Relaxed structures: LaSc3B4O12

In LaSc3B4O12, every Sc atom was replaced by Ga or In. Each began in the structure of LaSc3B4O12, and the atoms and the lattice relaxed within its symmetry.

LaSc3B4O12 (R32), relaxed in PBE (Quantum ESPRESSO):
{"group": "R32", "cell": {"a": 9.888, "c": 8.054}, "sites": [["B", "3a", 0, 0, 0], ["B", "9d", 0, 0.5501, 0], ["La", "3b", 0, 0, 0.5], ["O", "9d", 0, 0.1404, 0], ["O", "9d", 0, 0.4098, 0], ["O", "18f", 0.0202, 0.8078, 0.6824], ["Sc", "9e", 0, 0.4518, 0.5]]}

LaGa3B4O12 (R32), held on the lattice of LaSc3B4O12, relaxed in PBE (Quantum ESPRESSO):
{"group": "R32", "cell": {"a": 9.888, "c": 8.054}, "sites": [["B", "3a", 0, 0, 0], ["B", "9d", 0, 0.5534, 0], ["Ga", "9e", 0, 0.4519, 0.5], ["La", "3b", 0, 0, 0.5], ["O", "9d", 0, 0.1432, 0], ["O", "9d", 0, 0.4099, 0], ["O", "18f", 0.0232, 0.8091, 0.6899]]}
